Relaxed structures: La2Zr2O7

Biaxial strain was applied to La2Zr2O7 in the (001) plane. Positive strain is tensile. Indices refer to the conventional cell of the ordered crystal (C2/m). The atoms and the rest of the lattice relaxed, so that the only stress is the imposed one.

La2Zr2O7 (C2/m), relaxed in HSE06 (VASP):
{"group": "C2/m", "cell": {"a": 7.124, "b": 10.097, "c": 5.657, "beta": 100.94}, "sites": [["La", "4g", 0, 0.309, 0], ["O", "2c", 0, 0, 0.5], ["O", "4i", 0.0584, 0.5, 0.2823], ["O", "8j", 0.2305, 0.163, 0.202], ["Zr", "4i", 0.2476, 0.5, 0.6018]]}

La2Zr2O7 (C2/m), relaxed in PBEsol (VASP):
{"group": "C2/m", "cell": {"a": 7.135, "b": 9.976, "c": 5.623, "beta": 100.4}, "sites": [["La", "4g", 0, 0.3076, 0], ["O", "2c", 0, 0, 0.5], ["O", "4i", 0.057, 0.5, 0.2791], ["O", "8j", 0.2326, 0.1651, 0.2044], ["Zr", "4i", 0.2456, 0.5, 0.5985]]}

La2Zr2O7 (C2/m), -3% biaxial strain in the (001) plane, relaxed in HSE06 (VASP):
{"group": "C2/m", "cell": {"a": 6.913, "b": 9.78, "c": 5.87, "beta": 100.08}, "sites": [["La", "4g", 0, 0.3103, 0], ["O", "2c", 0, 0, 0.5], ["O", "4i", 0.0593, 0.5, 0.2871], ["O", "8j", 0.2291, 0.1657, 0.2045], ["Zr", "4i", 0.2434, 0.5, 0.6007]]}

La2Zr2O7 (C2/m), -3% biaxial strain in the (001) plane, relaxed in PBEsol (VASP):
{"group": "C2/m", "cell": {"a": 6.921, "b": 9.676, "c": 5.84, "beta": 99.6}, "sites": [["La", "4g", 0, 0.3091, 0], ["O", "2c", 0, 0, 0.5], ["O", "4i", 0.0586, 0.5, 0.2839], ["O", "8j", 0.2314, 0.168, 0.2072], ["Zr", "4i", 0.2415, 0.5, 0.5977]]}

La2Zr2O7 (C2/m), -3% biaxial strain in the (001) plane, relaxed in r2SCAN (VASP):
{"group": "C2/m", "cell": {"a": 6.972, "b": 9.725, "c": 5.864, "beta": 99.57}, "sites": [["La", "4g", 0, 0.3083, 0], ["O", "2c", 0, 0, 0.5], ["O", "4i", 0.0593, 0.5, 0.2847], ["O", "8j", 0.2315, 0.1675, 0.2085], ["Zr", "4i", 0.2422, 0.5, 0.5965]]}

La2Zr2O7 (C2/m), -1.5% biaxial strain in the (001) plane, relaxed in HSE06 (VASP):
{"group": "C2/m", "cell": {"a": 7.02, "b": 9.932, "c": 5.76, "beta": 100.43}, "sites": [["La", "4g", 0, 0.3093, 0], ["O", "2c", 0, 0, 0.5], ["O", "4i", 0.0584, 0.5, 0.2844], ["O", "8j", 0.2301, 0.1645, 0.2037], ["Zr", "4i", 0.2452, 0.5, 0.6007]]}

La2Zr2O7 (C2/m), -1.5% biaxial strain in the (001) plane, relaxed in PBEsol (VASP):
{"group": "C2/m", "cell": {"a": 7.028, "b": 9.826, "c": 5.729, "beta": 99.96}, "sites": [["La", "4g", 0, 0.3081, 0], ["O", "2c", 0, 0, 0.5], ["O", "4i", 0.0574, 0.5, 0.2813], ["O", "8j", 0.2321, 0.1666, 0.2061], ["Zr", "4i", 0.2433, 0.5, 0.5978]]}

La2Zr2O7 (C2/m), -1.5% biaxial strain in the (001) plane, relaxed in r2SCAN (VASP):
{"group": "C2/m", "cell": {"a": 7.08, "b": 9.876, "c": 5.755, "beta": 99.96}, "sites": [["La", "4g", 0, 0.3074, 0], ["O", "2c", 0, 0, 0.5], ["O", "4i", 0.0584, 0.5, 0.2822], ["O", "8j", 0.2323, 0.1661, 0.2074], ["Zr", "4i", 0.2441, 0.5, 0.5967]]}

La2Zr2O7 (C2/m), +1.5% biaxial strain in the (001) plane, relaxed in HSE06 (VASP):
{"group": "C2/m", "cell": {"a": 7.234, "b": 10.234, "c": 5.555, "beta": 101.37}, "sites": [["La", "4g", 0, 0.3086, 0], ["O", "2c", 0, 0, 0.5], ["O", "4i", 0.0597, 0.5, 0.2802], ["O", "8j", 0.2312, 0.1618, 0.2006], ["Zr", "4i", 0.2497, 0, 0.3976]]}

La2Zr2O7 (C2/m), +1.5% biaxial strain in the (001) plane, relaxed in PBEsol (VASP):
{"group": "C2/m", "cell": {"a": 7.242, "b": 10.125, "c": 5.521, "beta": 100.91}, "sites": [["La", "4g", 0, 0.3075, 0], ["O", "2c", 0, 0, 0.5], ["O", "4i", 0.0577, 0.5, 0.2773], ["O", "8j", 0.2329, 0.1637, 0.2023], ["Zr", "4i", 0.2484, 0.5, 0.5996]]}

La2Zr2O7 (C2/m), +1.5% biaxial strain in the (001) plane, relaxed in r2SCAN (VASP):
{"group": "C2/m", "cell": {"a": 7.296, "b": 10.176, "c": 5.553, "beta": 101.02}, "sites": [["La", "4g", 0, 0.3071, 0], ["O", "2c", 0, 0, 0.5], ["O", "4i", 0.0597, 0.5, 0.2784], ["O", "8j", 0.233, 0.1631, 0.2033], ["Zr", "4i", 0.2495, 0.5, 0.5988]]}

La2Zr2O7 (C2/m), +3% biaxial strain in the (001) plane, relaxed in HSE06 (VASP):
{"group": "C2/m", "cell": {"a": 7.341, "b": 10.385, "c": 5.459, "beta": 101.94}, "sites": [["La", "4g", 0, 0.3088, 0], ["O", "2c", 0, 0, 0.5], ["O", "4i", 0.0624, 0.5, 0.2786], ["O", "8j", 0.2316, 0.1605, 0.1985], ["Zr", "4i", 0.2462, 0, 0.3961]]}

La2Zr2O7 (C2/m), +3% biaxial strain in the (001) plane, relaxed in PBEsol (VASP):
{"group": "C2/m", "cell": {"a": 7.349, "b": 10.275, "c": 5.426, "beta": 101.53}, "sites": [["La", "4g", 0, 0.3078, 0], ["O", "2c", 0, 0, 0.5], ["O", "4i", 0.0599, 0.5, 0.2759], ["O", "8j", 0.233, 0.1622, 0.1995], ["Zr", "4i", 0.2481, 0, 0.3986]]}

La2Zr2O7 (C2/m), +3% biaxial strain in the (001) plane, relaxed in r2SCAN (VASP):
{"group": "C2/m", "cell": {"a": 7.404, "b": 10.327, "c": 5.457, "beta": 101.66}, "sites": [["La", "4g", 0, 0.3075, 0], ["O", "2c", 0, 0, 0.5], ["O", "4i", 0.0623, 0.5, 0.2769], ["O", "8j", 0.2332, 0.1616, 0.2006], ["Zr", "4i", 0.2467, 0, 0.3994]]}

La2Zr2O7 (C2/m), +3% biaxial strain in the (001) plane, other dimensions held, relaxed in HSE06 (VASP):
{"group": "C2/m", "cell": {"a": 7.341, "b": 10.385, "c": 5.659, "beta": 101.18}, "sites": [["La", "4g", 0, 0.31, 0], ["O", "2c", 0, 0, 0.5], ["O", "4i", 0.0645, 0.5, 0.2838], ["O", "8j", 0.2302, 0.1589, 0.1965], ["Zr", "4i", 0.2474, 0, 0.396]]}

La2Zr2O7 (C2/m), +3% biaxial strain in the (001) plane, other dimensions held, relaxed in PBEsol (VASP):
{"group": "C2/m", "cell": {"a": 7.349, "b": 10.275, "c": 5.628, "beta": 100.71}, "sites": [["La", "4g", 0, 0.3092, 0], ["O", "2c", 0, 0, 0.5], ["O", "4i", 0.0622, 0.5, 0.2811], ["O", "8j", 0.2313, 0.1604, 0.197], ["Zr", "4i", 0.2492, 0, 0.3982]]}

La2Zr2O7 (C2/m), +3% biaxial strain in the (001) plane, other dimensions held, relaxed in r2SCAN (VASP):
{"group": "C2/m", "cell": {"a": 7.404, "b": 10.327, "c": 5.657, "beta": 100.76}, "sites": [["La", "4g", 0, 0.3088, 0], ["O", "2c", 0, 0, 0.5], ["O", "4i", 0.0646, 0.5, 0.282], ["O", "8j", 0.2317, 0.1599, 0.1985], ["Zr", "4i", 0.248, 0, 0.3992]]}
